Relaxed structures from a DFT study of interstitial F in ZrO2 (P21/c)

They can include metastable forms and reference structures, such as a clean host or a free molecule. Learned potentials proposed many of the starting structures, and made any amorphous part.

A periodic cell (FO96Zr48, charge +1), relaxed in r2SCAN:
145
Lattice="-4.2916 10.4506 -5.2504 -4.2916 -10.4506 -5.2504 -6.8758 0 10.5295" pbc="T T T"
Zr -7.685 0.228 -8.974
O -8.782 -1.338 -7.751
O -6.933 0.875 -7.056
O -6.932 -4.347 -7.038
Zr -10.353 -0.212 -6.765
Zr -8.111 2.403 -6.352
Zr -8.12 -2.825 -6.335
O -6.383 -1.746 -6.063
O -6.375 3.498 -6.073
O -4.534 -9.17 -5.359
O -4.535 -3.938 -5.353
O -9.69 1.272 -5.352
O -4.52 1.276 -5.368
O -4.539 6.498 -5.356
O -9.216 -1.261 -5.125
O -7.347 1.759 -4.463
O -7.377 -3.459 -4.388
O -7.358 6.975 -4.42
Zr -5.617 2.838 -4.159
Zr -5.62 -7.612 -4.142
Zr -10.78 -2.386 -4.133
Zr -5.632 -2.378 -4.136
Zr -5.624 8.06 -4.138
Zr -8.548 -5.012 -3.709
Zr -3.401 -4.985 -3.719
Zr -3.365 0.222 -3.736
Zr -8.539 0.252 -3.733
Zr -8.51 5.419 -3.706
Zr -3.396 5.45 -3.712
O -6.784 -0.804 -3.477
O -6.806 -6.084 -3.439
O -11.949 -0.863 -3.412
O -6.793 4.349 -3.424
O -4.973 -9.1 -2.732
O -10.131 -3.865 -2.71
O -4.983 -3.865 -2.713
O -10.121 1.345 -2.715
O -4.945 1.357 -2.738
O -4.968 6.574 -2.722
O -4.485 -6.559 -2.508
O -9.602 -1.334 -2.476
O -4.444 -1.323 -2.528
O -9.632 3.883 -2.495
O -4.477 3.886 -2.497
O -7.729 0.989 -1.894
O -7.873 -4.463 -1.753
O -2.634 -4.342 -1.805
O -12.943 0.879 -1.769
O -2.627 0.881 -1.805
O -7.789 6.099 -1.786
Zr -6.004 -0.142 -1.585
Zr -6.073 -5.462 -1.516
Zr -11.22 -0.216 -1.497
Zr -6.052 5.008 -1.497
O -6.899 -2.212 -1.191
Zr -9.003 -2.836 -1.096
Zr -3.802 -2.817 -1.104
Zr -8.97 2.395 -1.092
Zr -3.798 2.411 -1.088
Zr -8.972 7.627 -1.088
O -7.225 -7.003 -0.814
O -12.4 -1.746 -0.798
O -2.08 -1.736 -0.817
O -7.258 3.505 -0.773
O -2.075 3.493 -0.81
O -7.253 8.72 -0.803
O -7.519 -1.144 -0.384
O -5.361 -3.999 -0.063
O -10.531 -3.943 -0.091
O -10.566 1.29 -0.084
O -5.376 1.277 -0.109
O -10.544 6.508 -0.101
O -5.401 6.497 -0.093
O -10.059 -6.481 0.138
O -4.911 -6.504 0.126
O -4.91 -1.273 0.108
O -10.066 3.966 0.138
O -4.918 3.955 0.133
O -10.123 -1.247 0.16
O -8.225 -8.698 0.847
O -8.194 -3.428 0.812
O -8.196 1.642 0.806
O -3.067 1.75 0.838
O -13.383 1.764 0.85
O -8.221 6.973 0.831
O -13.382 -3.48 0.851
Zr -6.485 -7.621 1.122
Zr -6.398 -2.5 1.052
Zr -11.664 -2.388 1.14
Zr -6.497 2.82 1.116
Zr -11.665 2.872 1.122
Zr -9.392 -4.987 1.545
Zr -4.254 0.222 1.53
Zr -9.527 0.272 1.547
Zr -9.401 5.449 1.546
O -7.656 -6.067 1.809
O -12.826 -0.856 1.84
O -2.534 -0.874 1.82
O -7.685 4.332 1.837
O -12.83 4.383 1.833
F -7.805 -0.983 1.973
O -10.969 -3.863 2.541
O -5.809 -3.882 2.521
O -5.858 1.317 2.528
O -11 1.365 2.532
O -10.974 6.575 2.538
O -5.443 -1.341 2.723
O -5.36 3.861 2.75
O -10.482 -6.54 2.765
O -10.502 -1.321 2.778
O -10.5 3.887 2.767
O -10.49 9.114 2.77
O -8.63 -4.321 3.449
O -8.645 0.88 3.433
O -3.526 0.857 3.46
O -8.649 6.095 3.469
Zr -6.912 -5.435 3.746
Zr -6.92 5.007 3.749
Zr -12.067 -5.424 3.763
Zr -12.091 -0.218 3.775
Zr -6.895 -0.176 3.83
Zr -12.067 5.019 3.759
Zr -9.841 -8.039 4.179
Zr -9.827 -2.813 4.186
Zr -9.824 2.407 4.181
Zr -4.679 2.401 4.167
Zr -9.839 7.622 4.178
O -8.106 -6.944 4.451
O -8.099 -1.707 4.476
O -8.094 3.49 4.466
O -6.256 1.282 5.18
O -10.923 -6.477 5.396
O -10.928 -1.26 5.392
O -5.76 -1.25 5.393
O -10.918 3.963 5.397
O -10.927 9.191 5.399
O -9.079 -3.468 6.098
O -9.062 1.75 6.088
Zr -7.342 -2.39 6.385
Zr -7.344 2.86 6.394
Zr -5.102 0.229 6.821
O -8.512 -0.855 7.085
O -8.531 4.37 7.096
O -6.68 1.365 7.797
Zr -7.772 -0.208 9.012

A periodic cell (FO48Zr24, charge +1), relaxed in r2SCAN:
73
Lattice="6.0144 -5.2253 -5.2696 6.0144 5.2253 -5.2696 3.4302 0 10.5104" pbc="T T T"
O 8.56 0.876 -7.171
Zr 10.282 -0.22 -6.857
Zr 7.379 -2.852 -6.437
Zr 7.37 2.382 -6.449
O 9.083 -1.719 -6.085
O 10.962 1.249 -5.457
O 6.267 -1.274 -5.246
O 11.43 -1.288 -5.222
O 6.264 3.928 -5.203
O 8.145 1.637 -4.604
O 8.118 -3.483 -4.472
Zr 9.903 -2.517 -4.258
Zr 9.863 2.797 -4.251
Zr 6.781 0.258 -3.907
Zr 12.1 0.213 -3.807
F 8.568 -0.912 -3.499
O 5.368 -3.907 -2.817
O 5.371 1.324 -2.808
O 10.522 1.297 -2.822
O 5.859 -1.377 -2.63
O 10.891 -1.379 -2.619
O 5.824 3.856 -2.567
O 7.927 1.223 -2.303
O 7.671 -4.436 -1.861
O 12.821 0.831 -1.873
O 2.567 0.87 -1.872
Zr 4.291 -0.253 -1.603
Zr 14.575 -0.222 -1.6
Zr 9.455 -0.223 -1.507
Zr 6.538 -2.855 -1.191
O 7.369 0.419 -1.177
Zr 6.5 2.441 -1.09
O 8.363 -1.908 -0.971
O 3.083 -1.748 -0.884
O 8.237 3.461 -0.831
O 10.049 1.246 -0.172
O 4.889 1.267 -0.151
O 5.419 -1.289 0.029
O 10.592 -1.272 0.029
O 12.399 1.727 0.733
O 7.243 -3.464 0.764
O 7.148 1.889 0.929
Zr 9.013 -2.447 1.015
Zr 8.976 2.836 1.08
Zr 0.926 0.176 1.48
Zr 6.096 0.19 1.459
Zr 11.223 0.209 1.461
O 7.848 -0.855 1.676
O 12.949 -0.886 1.741
O 7.836 4.404 1.747
O 2.643 -0.941 1.763
O 9.666 -3.904 2.443
O 4.493 1.284 2.459
O 9.646 1.33 2.454
O 4.99 -1.383 2.66
O 10.146 -1.375 2.655
O 10.14 3.872 2.673
O 6.799 0.793 3.407
Zr 8.551 -0.257 3.626
Zr 3.417 -0.258 3.675
Zr 5.643 -2.846 4.084
Zr 5.644 2.357 4.076
O 7.394 -1.8 4.333
O 7.369 3.458 4.352
O 9.244 -3.972 5.071
O 4.084 1.231 5.086
O 9.181 1.258 5.056
O 4.559 -1.299 5.307
O 6.387 1.734 6.003
Zr 8.128 -2.438 6.275
Zr 8.095 2.841 6.289
Zr 5.225 0.193 6.717
O 6.967 -0.888 6.988

A periodic cell (FO48Zr24, charge +3), relaxed in HSE06:
73
Lattice="6.0144 -5.2253 -5.2696 6.0144 5.2253 -5.2696 3.4302 0 10.5104" pbc="T T T"
O 8.491 0.894 -7.043
Zr 10.2 -0.203 -6.761
Zr 7.368 -2.838 -6.316
Zr 7.348 2.426 -6.292
O 9.056 -1.71 -6.003
O 10.92 1.273 -5.334
O 6.277 -1.251 -5.098
O 11.394 -1.246 -5.119
O 6.242 3.958 -5.067
O 8.094 -3.464 -4.411
O 8.084 1.733 -4.302
Zr 9.796 -2.365 -4.119
Zr 4.687 2.843 -4.081
Zr 9.793 2.865 -4.103
Zr 6.912 0.156 -3.721
Zr 12.169 0.26 -3.725
O 8.705 -0.83 -3.341
O 5.311 -3.878 -2.702
O 5.472 1.36 -2.663
O 10.554 1.366 -2.717
O 5.819 -1.346 -2.472
O 11.087 -1.341 -2.499
O 5.779 3.931 -2.453
O 7.68 -4.25 -1.778
O 2.55 0.895 -1.779
O 12.853 0.908 -1.817
Zr 9.72 -0.151 -1.559
Zr 4.238 -0.211 -1.476
Zr 14.56 -0.224 -1.486
O 7.682 0.686 -1.547
Zr 6.336 -2.877 -1.09
Zr 6.4 2.538 -0.986
O 8.063 -1.5 -0.84
O 8.207 3.459 -0.806
O 3.048 -1.734 -0.73
O 7.735 -0.191 -0.413
O 4.888 1.292 -0.058
O 10.143 1.305 -0.099
O 10.502 -1.278 0.116
O 5.347 -1.255 0.169
O 7.296 -3.424 0.789
O 12.422 1.747 0.831
O 7.179 1.822 0.898
Zr 8.97 2.83 1.139
Zr 9.093 -2.537 1.157
Zr 5.945 0.291 1.547
Zr 0.898 0.243 1.584
Zr 11.216 0.246 1.557
O 7.841 4.398 1.83
F 7.719 -0.968 1.855
O 12.888 -0.905 1.867
O 2.615 -0.84 1.892
O 9.684 -3.903 2.544
O 9.602 1.317 2.523
O 4.479 1.369 2.563
O 10.024 -1.355 2.754
O 4.944 -1.305 2.788
O 10.117 3.863 2.801
O 6.837 0.846 3.419
Zr 3.358 -0.21 3.777
Zr 8.588 -0.161 3.822
Zr 5.678 -2.76 4.205
Zr 5.712 2.359 4.196
O 7.387 -1.692 4.485
O 7.377 3.49 4.503
O 9.224 -3.947 5.167
O 4.05 1.311 5.186
O 9.22 1.261 5.193
O 4.514 -1.242 5.415
O 6.412 1.699 6.083
Zr 8.11 -2.4 6.385
Zr 5.243 0.177 6.838
O 6.942 -0.886 7.141

A periodic cell (FO48Zr24, charge +2, net moment 1 μB), relaxed in HSE06:
73
Lattice="6.0144 -5.2253 -5.2696 6.0144 5.2253 -5.2696 3.4302 0 10.5104" pbc="T T T"
O 8.517 0.895 -7.074
Zr 10.214 -0.234 -6.756
Zr 7.363 -2.833 -6.298
Zr 7.366 2.413 -6.323
O 9.042 -1.699 -5.988
O 10.91 1.255 -5.34
O 11.394 -1.26 -5.103
O 6.269 -1.239 -5.081
O 6.238 3.965 -5.078
O 8.116 -3.493 -4.421
O 8.122 1.719 -4.443
Zr 9.812 -2.349 -4.107
Zr 4.675 2.845 -4.092
Zr 9.798 2.866 -4.107
Zr 6.934 0.242 -3.684
Zr 12.139 0.234 -3.711
O 8.651 -0.867 -3.333
O 5.312 -3.893 -2.704
O 5.383 1.347 -2.684
O 10.563 1.378 -2.727
O 11.025 -1.31 -2.48
O 5.79 3.903 -2.454
O 5.826 -1.348 -2.441
O 7.8 1.054 -1.88
O 7.68 -4.247 -1.797
O 2.55 0.91 -1.784
O 12.871 0.932 -1.816
Zr 9.564 -0.065 -1.568
Zr 4.249 -0.204 -1.472
Zr 14.556 -0.224 -1.481
Zr 6.326 -2.902 -1.087
Zr 6.475 2.449 -1.039
O 8.133 -1.679 -0.826
O 3.048 -1.708 -0.742
O 8.18 3.564 -0.723
O 7.85 -0.44 -0.3
O 4.915 1.289 -0.062
O 10.14 1.343 -0.099
O 10.474 -1.26 0.139
O 5.345 -1.273 0.188
O 7.287 -3.456 0.799
O 7.243 1.736 0.847
O 12.435 1.735 0.823
Zr 8.975 2.846 1.14
Zr 9.089 -2.54 1.172
Zr 11.211 0.245 1.542
Zr 5.966 0.285 1.545
Zr 0.901 0.239 1.581
O 2.596 -0.878 1.912
O 12.88 -0.921 1.876
O 7.801 4.354 1.884
F 7.661 -1.055 1.974
O 9.682 -3.908 2.543
O 9.613 1.317 2.528
O 4.491 1.375 2.55
O 10.015 -1.354 2.772
O 4.939 -1.296 2.803
O 10.114 3.875 2.791
O 6.845 0.887 3.413
Zr 3.36 -0.206 3.787
Zr 8.585 -0.157 3.845
Zr 5.684 -2.767 4.204
Zr 5.672 2.4 4.187
O 7.37 -1.662 4.525
O 7.347 3.516 4.516
O 9.224 -3.938 5.173
O 4.045 1.318 5.186
O 9.216 1.286 5.189
O 4.524 -1.232 5.425
O 6.399 1.706 6.07
Zr 8.121 -2.382 6.396
Zr 5.251 0.189 6.837
O 6.938 -0.89 7.151

A periodic cell (FO48Zr24, charge +1), relaxed in HSE06:
73
Lattice="6.0144 -5.2253 -5.2696 6.0144 5.2253 -5.2696 3.4302 0 10.5104" pbc="T T T"
O 8.543 0.889 -7.116
Zr 10.254 -0.22 -6.845
Zr 7.357 -2.806 -6.431
Zr 7.38 2.416 -6.395
O 9.076 -1.728 -6.142
O 10.95 1.297 -5.44
O 11.362 -1.258 -5.193
O 6.232 -1.239 -5.208
O 6.269 4.006 -5.188
O 8.073 -3.447 -4.532
O 8.122 1.82 -4.449
Zr 9.932 2.762 -4.285
Zr 9.818 -2.368 -4.227
Zr 6.82 -4.908 -3.832
Zr 6.928 0.23 -3.78
Zr 12.104 0.205 -3.78
O 8.664 -0.84 -3.522
O 5.346 -3.854 -2.811
O 10.531 1.342 -2.824
O 5.352 1.376 -2.796
O 5.819 -1.335 -2.591
O 10.97 -1.332 -2.563
O 5.84 3.921 -2.566
O 7.733 -4.326 -2.004
O 2.527 0.889 -1.867
O 12.846 0.926 -1.899
O 7.601 0.769 -1.845
O 8.491 3.203 -1.674
Zr 4.266 -0.207 -1.585
Zr 9.393 -0.202 -1.586
Zr 14.554 -0.196 -1.591
Zr 6.536 -2.819 -1.184
Zr 6.494 2.397 -1.177
O 3.112 -1.751 -0.872
O 8.256 -1.765 -0.888
O 7.981 3.939 -0.52
O 4.945 1.28 -0.178
O 10.073 1.284 -0.176
O 5.443 -1.266 0.03
O 10.545 -1.252 0.068
O 7.279 -3.528 0.704
O 7.31 1.752 0.684
O 12.385 1.762 0.734
Zr 8.976 -2.379 1.04
Zr 9.023 2.843 1.111
Zr 6.101 0.248 1.439
F 2.747 -0.669 1.488
Zr 11.226 0.232 1.466
O 7.791 -0.874 1.754
O 12.95 -0.857 1.767
O 7.764 4.299 1.861
O 9.651 -3.869 2.438
O 4.497 1.355 2.449
O 9.662 1.361 2.465
O 4.936 -1.303 2.624
O 10.107 -1.322 2.687
O 10.127 3.893 2.697
O 6.841 0.935 3.337
Zr 8.547 -0.194 3.671
Zr 3.474 -0.098 3.653
Zr 5.608 -2.807 4.096
Zr 5.665 2.438 4.107
O 7.315 -1.676 4.395
O 7.363 3.532 4.434
O 9.184 -3.913 5.08
O 4.1 1.283 5.079
O 9.24 1.301 5.088
O 4.493 -1.258 5.308
O 6.405 1.753 6.011
Zr 8.082 -2.342 6.282
Zr 8.125 2.853 6.309
Zr 5.218 0.247 6.741
O 6.92 -0.849 7.027

A periodic cell (FO48Zr24, net moment 1 μB), relaxed in HSE06:
73
Lattice="6.0144 -5.2253 -5.2696 6.0144 5.2253 -5.2696 3.4302 0 10.5104" pbc="T T T"
O 8.486 0.79 -7.116
Zr 10.242 -0.226 -6.814
Zr 7.328 -2.805 -6.369
Zr 7.364 2.37 -6.419
O 9.084 -1.761 -6.1
O 10.956 1.269 -5.415
O 11.381 -1.257 -5.153
O 6.222 -1.246 -5.167
O 6.3 3.966 -5.147
O 8.129 1.705 -4.541
O 7.998 -3.349 -4.418
Zr 9.841 2.802 -4.266
Zr 9.81 -2.377 -4.174
Zr 6.906 0.234 -3.751
Zr 12.089 0.223 -3.768
O 8.657 -0.839 -3.467
O 8.354 3.89 -2.996
O 5.379 -3.891 -2.782
O 5.352 1.351 -2.766
O 10.531 1.378 -2.814
O 5.819 -1.333 -2.532
O 10.97 -1.324 -2.529
O 5.766 3.894 -2.513
O 7.745 -4.311 -1.906
O 7.695 0.926 -1.873
O 12.838 0.902 -1.859
O 2.494 0.869 -1.798
Zr 9.397 -0.194 -1.567
Zr 14.569 -0.207 -1.561
Zr 4.202 -0.238 -1.481
Zr 6.51 -2.818 -1.145
Zr 6.481 2.401 -1.129
O 3.189 -1.987 -1.035
O 8.225 -1.707 -0.836
O 8.171 3.578 -0.783
O 10.078 1.3 -0.177
O 4.972 1.3 -0.147
O 5.456 -1.303 0.082
O 10.536 -1.251 0.093
F 3.168 -0.304 0.639
O 7.279 -3.517 0.747
O 7.274 1.724 0.773
O 12.385 1.763 0.781
Zr 8.963 -2.373 1.076
Zr 8.972 2.839 1.088
Zr 6.045 0.231 1.494
Zr 11.222 0.218 1.483
Zr 0.918 0.251 1.529
O 7.756 -0.886 1.81
O 12.938 -0.866 1.767
O 7.782 4.337 1.822
O 9.64 -3.868 2.486
O 4.478 1.363 2.501
O 9.638 1.352 2.467
O 4.91 -1.295 2.708
O 10.086 -1.337 2.719
O 10.114 3.888 2.721
O 6.806 0.904 3.406
Zr 8.524 -0.205 3.702
Zr 3.443 -0.184 3.783
Zr 5.635 -2.818 4.121
Zr 5.647 2.425 4.145
O 7.336 -1.709 4.438
O 7.374 3.511 4.438
O 9.194 -3.953 5.116
O 4.083 1.298 5.143
O 9.206 1.28 5.11
O 4.523 -1.243 5.364
O 6.391 1.764 6.057
Zr 8.097 -2.365 6.349
Zr 8.127 2.844 6.341
Zr 5.218 0.247 6.79
O 6.937 -0.828 7.056

A periodic cell (FO48Zr24, charge -1), relaxed in HSE06:
73
Lattice="6.0144 -5.2253 -5.2696 6.0144 5.2253 -5.2696 3.4302 0 10.5104" pbc="T T T"
O 8.49 0.782 -7.117
Zr 10.255 -0.218 -6.806
Zr 7.33 -2.817 -6.369
Zr 7.364 2.355 -6.419
O 9.079 -1.754 -6.096
O 10.954 1.268 -5.421
O 6.226 -1.251 -5.167
O 6.285 3.949 -5.15
O 11.381 -1.24 -5.142
O 8.117 1.699 -4.547
O 8.003 -3.352 -4.416
Zr 9.819 -2.378 -4.185
Zr 9.757 2.916 -4.229
Zr 6.908 0.232 -3.761
Zr 12.061 0.248 -3.762
O 8.656 -0.843 -3.465
O 8.359 3.94 -3.075
O 5.387 -3.905 -2.782
O 5.359 1.34 -2.785
O 10.515 1.398 -2.807
O 5.822 -1.339 -2.535
O 10.961 -1.323 -2.522
O 5.754 3.887 -2.506
O 7.742 -4.306 -1.888
O 7.711 0.941 -1.88
O 2.51 0.899 -1.841
O 12.825 0.911 -1.846
Zr 9.397 -0.199 -1.564
Zr 4.22 -0.209 -1.497
Zr 14.552 -0.212 -1.542
Zr 6.48 -2.827 -1.135
Zr 6.54 2.437 -1.134
O 3.169 -1.978 -1.029
O 8.215 -1.706 -0.833
O 8.144 3.624 -0.608
O 10.081 1.283 -0.166
O 5.036 1.353 -0.185
O 5.471 -1.294 0.084
O 10.533 -1.266 0.094
F 3.294 -0.171 0.454
O 7.282 -3.53 0.751
O 7.304 1.695 0.785
O 12.392 1.749 0.79
Zr 8.962 -2.388 1.069
Zr 8.959 2.859 1.129
Zr 0.99 0.195 1.544
Zr 6.048 0.237 1.475
Zr 11.218 0.21 1.486
O 7.755 -0.905 1.817
O 12.927 -0.881 1.771
O 7.746 4.327 1.89
O 9.635 -3.881 2.476
O 9.643 1.335 2.482
O 4.488 1.365 2.475
O 10.086 -1.35 2.719
O 4.913 -1.288 2.719
O 10.11 3.889 2.735
O 6.814 0.9 3.399
Zr 8.523 -0.219 3.702
Zr 3.372 -0.262 3.762
Zr 5.62 -2.816 4.13
Zr 5.628 2.398 4.135
O 7.335 -1.718 4.446
O 7.353 3.507 4.454
O 9.199 -3.952 5.103
O 4.076 1.274 5.125
O 9.194 1.269 5.105
O 4.533 -1.271 5.374
O 6.388 1.744 6.039
Zr 8.119 2.84 6.343
Zr 8.111 -2.388 6.354
Zr 5.212 0.237 6.772
O 6.935 -0.844 7.053

A periodic cell (FO48Zr24, net moment 1 μB), relaxed in HSE06:
73
Lattice="6.0144 -5.2253 -5.2696 6.0144 5.2253 -5.2696 3.4302 0 10.5104" pbc="T T T"
O 8.49 0.792 -7.118
Zr 10.243 -0.23 -6.815
Zr 7.328 -2.808 -6.371
Zr 7.36 2.365 -6.418
O 9.085 -1.764 -6.102
O 10.956 1.266 -5.419
O 11.382 -1.259 -5.153
O 6.222 -1.248 -5.169
O 6.293 3.966 -5.152
O 8.13 1.696 -4.543
O 7.996 -3.352 -4.419
Zr 9.842 2.8 -4.272
Zr 9.809 -2.38 -4.174
Zr 6.906 0.232 -3.753
Zr 12.086 0.221 -3.767
O 8.656 -0.843 -3.468
O 8.349 3.907 -3.041
O 5.374 -3.891 -2.783
O 5.348 1.346 -2.765
O 10.529 1.375 -2.814
O 5.818 -1.336 -2.533
O 10.969 -1.325 -2.53
O 5.776 3.891 -2.514
O 7.74 -4.32 -1.905
O 7.695 0.926 -1.873
O 12.834 0.899 -1.857
O 2.493 0.864 -1.796
Zr 9.398 -0.197 -1.568
Zr 14.565 -0.212 -1.56
Zr 4.207 -0.235 -1.485
Zr 6.511 -2.821 -1.145
Zr 6.483 2.4 -1.124
O 3.178 -1.974 -1.022
O 8.227 -1.713 -0.839
O 8.175 3.57 -0.77
O 4.976 1.302 -0.151
O 10.078 1.292 -0.175
O 5.463 -1.308 0.079
O 10.535 -1.257 0.092
O 7.279 -3.521 0.747
F 3.215 -0.285 0.657
O 7.27 1.719 0.778
O 12.384 1.76 0.781
Zr 8.963 -2.377 1.076
Zr 8.969 2.835 1.089
Zr 6.038 0.226 1.496
Zr 11.221 0.214 1.483
Zr 0.906 0.253 1.522
O 7.754 -0.892 1.81
O 12.942 -0.868 1.766
O 7.78 4.335 1.824
O 9.639 -3.871 2.486
O 9.638 1.346 2.468
O 4.48 1.366 2.502
O 4.9 -1.3 2.71
O 10.086 -1.339 2.718
O 10.112 3.883 2.721
O 6.804 0.897 3.407
Zr 8.522 -0.209 3.7
Zr 3.432 -0.192 3.787
Zr 5.63 -2.82 4.122
Zr 5.643 2.419 4.143
O 7.334 -1.714 4.437
O 7.371 3.504 4.436
O 9.191 -3.953 5.114
O 4.08 1.29 5.142
O 9.203 1.278 5.109
O 4.526 -1.248 5.369
O 6.387 1.761 6.057
Zr 8.094 -2.367 6.346
Zr 8.125 2.838 6.339
Zr 5.216 0.241 6.79
O 6.937 -0.83 7.056

A periodic cell (FO48Zr24, charge +3), relaxed in DD-RSH-CAM:
73
Lattice="6.0144 -5.2253 -5.2696 6.0144 5.2253 -5.2696 3.4302 0 10.5104" pbc="T T T"
O 8.509 0.918 -7.067
Zr 10.195 -0.205 -6.76
Zr 7.372 -2.842 -6.316
Zr 7.354 2.425 -6.293
O 9.037 -1.685 -5.979
O 10.936 1.273 -5.345
O 6.26 -1.252 -5.085
O 11.381 -1.251 -5.112
O 6.229 3.956 -5.059
O 8.111 -3.485 -4.433
O 8.099 1.713 -4.322
Zr 9.792 -2.363 -4.116
Zr 4.685 2.846 -4.082
Zr 9.794 2.865 -4.099
Zr 6.914 0.155 -3.719
Zr 12.17 0.263 -3.723
O 8.693 -0.849 -3.32
O 5.327 -3.879 -2.713
O 5.489 1.365 -2.673
O 10.561 1.357 -2.72
O 5.805 -1.345 -2.463
O 11.077 -1.339 -2.489
O 5.762 3.932 -2.443
O 7.692 -4.239 -1.8
O 2.57 0.919 -1.804
O 12.869 0.934 -1.843
Zr 9.713 -0.153 -1.557
Zr 4.238 -0.214 -1.473
Zr 14.555 -0.221 -1.484
O 7.681 0.676 -1.543
Zr 6.345 -2.879 -1.095
Zr 6.403 2.544 -0.981
O 8.038 -1.471 -0.824
O 8.2 3.476 -0.784
O 3.033 -1.711 -0.703
O 7.718 -0.185 -0.416
O 4.904 1.295 -0.068
O 10.155 1.304 -0.107
O 10.482 -1.276 0.12
O 5.337 -1.258 0.175
O 7.312 -3.439 0.766
O 12.436 1.723 0.806
O 7.182 1.821 0.887
Zr 8.964 2.835 1.142
Zr 9.095 -2.542 1.159
Zr 5.955 0.291 1.538
Zr 0.906 0.242 1.581
Zr 11.217 0.25 1.555
F 7.71 -0.98 1.865
O 2.603 -0.863 1.916
O 12.871 -0.926 1.889
O 7.829 4.387 1.851
O 9.702 -3.906 2.533
O 9.613 1.315 2.513
O 4.496 1.367 2.55
O 10.007 -1.358 2.765
O 4.935 -1.307 2.795
O 10.101 3.864 2.813
O 6.852 0.858 3.396
Zr 3.358 -0.21 3.777
Zr 8.587 -0.161 3.823
Zr 5.682 -2.762 4.205
Zr 5.718 2.353 4.19
O 7.373 -1.67 4.505
O 7.36 3.51 4.52
O 9.238 -3.945 5.16
O 4.064 1.318 5.176
O 9.238 1.26 5.181
O 4.501 -1.241 5.424
O 6.432 1.677 6.058
Zr 8.103 -2.399 6.387
Zr 5.25 0.18 6.834
O 6.923 -0.911 7.166

A periodic cell (FO48Zr24, charge +2, net moment 1 μB), relaxed in DD-RSH-CAM:
73
Lattice="6.0144 -5.2253 -5.2696 6.0144 5.2253 -5.2696 3.4302 0 10.5104" pbc="T T T"
O 8.54 0.923 -7.107
Zr 10.211 -0.24 -6.756
Zr 7.374 -2.835 -6.296
Zr 7.376 2.409 -6.326
O 9.025 -1.671 -5.959
O 10.923 1.253 -5.351
O 11.377 -1.261 -5.092
O 6.249 -1.243 -5.066
O 6.219 3.965 -5.067
O 8.145 1.695 -4.482
O 8.137 -3.517 -4.443
Zr 9.814 -2.343 -4.108
Zr 4.671 2.845 -4.092
Zr 9.79 2.871 -4.108
Zr 12.139 0.23 -3.712
Zr 6.943 0.253 -3.687
O 8.636 -0.886 -3.313
O 5.332 -3.898 -2.718
O 5.391 1.339 -2.702
O 10.568 1.374 -2.735
O 11.007 -1.3 -2.467
O 5.806 -1.352 -2.424
O 5.772 3.9 -2.447
O 7.793 1.077 -1.913
O 7.693 -4.236 -1.819
O 2.57 0.934 -1.809
O 12.889 0.958 -1.844
Zr 9.547 -0.048 -1.572
Zr 4.245 -0.205 -1.469
Zr 14.551 -0.226 -1.476
Zr 6.327 -2.916 -1.092
Zr 6.49 2.441 -1.05
O 8.099 -1.646 -0.804
O 3.031 -1.677 -0.712
O 8.17 3.586 -0.698
O 7.835 -0.459 -0.271
O 4.939 1.283 -0.074
O 10.153 1.347 -0.11
O 5.331 -1.276 0.199
O 10.446 -1.26 0.156
O 7.302 -3.477 0.779
O 7.259 1.727 0.827
O 12.453 1.71 0.792
Zr 8.972 2.853 1.144
Zr 9.091 -2.552 1.186
Zr 11.222 0.245 1.538
Zr 5.975 0.29 1.544
Zr 0.908 0.237 1.578
O 2.581 -0.903 1.94
O 12.864 -0.949 1.901
O 7.784 4.334 1.912
F 7.667 -1.054 1.973
O 9.702 -3.915 2.537
O 9.633 1.312 2.514
O 4.509 1.379 2.538
O 9.998 -1.362 2.79
O 4.926 -1.293 2.813
O 10.097 3.875 2.805
O 6.858 0.904 3.392
Zr 3.357 -0.209 3.791
Zr 8.585 -0.158 3.85
Zr 5.69 -2.767 4.203
Zr 5.673 2.401 4.184
O 7.355 -1.64 4.544
O 7.324 3.542 4.541
O 9.243 -3.935 5.163
O 4.055 1.324 5.178
O 9.233 1.293 5.172
O 4.513 -1.229 5.438
O 6.414 1.682 6.042
Zr 8.12 -2.38 6.399
Zr 5.262 0.188 6.838
O 6.918 -0.92 7.178

A periodic cell (FO48Zr24, charge +1), relaxed in DD-RSH-CAM:
73
Lattice="6.0144 -5.2253 -5.2696 6.0144 5.2253 -5.2696 3.4302 0 10.5104" pbc="T T T"
O 8.559 0.916 -7.146
Zr 10.248 -0.22 -6.846
Zr 7.363 -2.808 -6.436
Zr 7.386 2.415 -6.401
O 9.057 -1.699 -6.114
O 10.958 1.305 -5.452
O 11.345 -1.25 -5.185
O 6.217 -1.241 -5.199
O 6.25 4.003 -5.177
O 8.098 -3.475 -4.561
O 8.139 1.79 -4.477
Zr 9.933 2.761 -4.287
Zr 9.817 -2.366 -4.227
Zr 6.828 -4.905 -3.838
Zr 6.934 0.228 -3.784
Zr 12.11 0.21 -3.78
O 8.649 -0.872 -3.492
O 5.363 -3.854 -2.823
O 10.543 1.341 -2.833
O 5.373 1.38 -2.808
O 5.804 -1.33 -2.583
O 10.958 -1.333 -2.551
O 5.825 3.92 -2.555
O 7.737 -4.306 -2.018
O 7.617 0.788 -1.872
O 2.548 0.917 -1.898
O 12.862 0.949 -1.925
Zr 4.265 -0.208 -1.588
Zr 9.392 -0.209 -1.58
Zr 14.548 -0.196 -1.589
O 8.484 3.211 -1.623
Zr 6.538 -2.818 -1.186
Zr 6.497 2.394 -1.181
O 8.237 -1.741 -0.861
O 3.095 -1.718 -0.844
O 7.978 3.955 -0.505
O 4.96 1.277 -0.188
O 10.095 1.279 -0.187
O 5.428 -1.267 0.039
O 10.529 -1.259 0.081
O 7.288 -3.545 0.683
O 7.321 1.745 0.663
O 12.407 1.735 0.703
Zr 8.968 -2.375 1.044
Zr 9.016 2.844 1.116
Zr 6.105 0.249 1.433
F 2.712 -0.714 1.536
Zr 11.23 0.233 1.461
O 7.775 -0.891 1.777
O 12.931 -0.886 1.795
O 7.75 4.283 1.883
O 9.668 -3.868 2.425
O 4.509 1.348 2.437
O 9.678 1.359 2.452
O 4.924 -1.302 2.629
O 10.089 -1.318 2.699
O 10.109 3.898 2.711
O 6.856 0.961 3.307
Zr 8.54 -0.194 3.672
Zr 3.466 -0.098 3.652
Zr 5.613 -2.809 4.093
Zr 5.672 2.436 4.106
O 7.301 -1.652 4.418
O 7.344 3.56 4.459
O 9.206 -3.912 5.067
O 4.116 1.282 5.067
O 9.256 1.305 5.073
O 4.477 -1.262 5.319
O 6.424 1.723 5.981
Zr 8.08 -2.342 6.281
Zr 8.118 2.855 6.309
Zr 5.225 0.248 6.737
O 6.902 -0.879 7.053
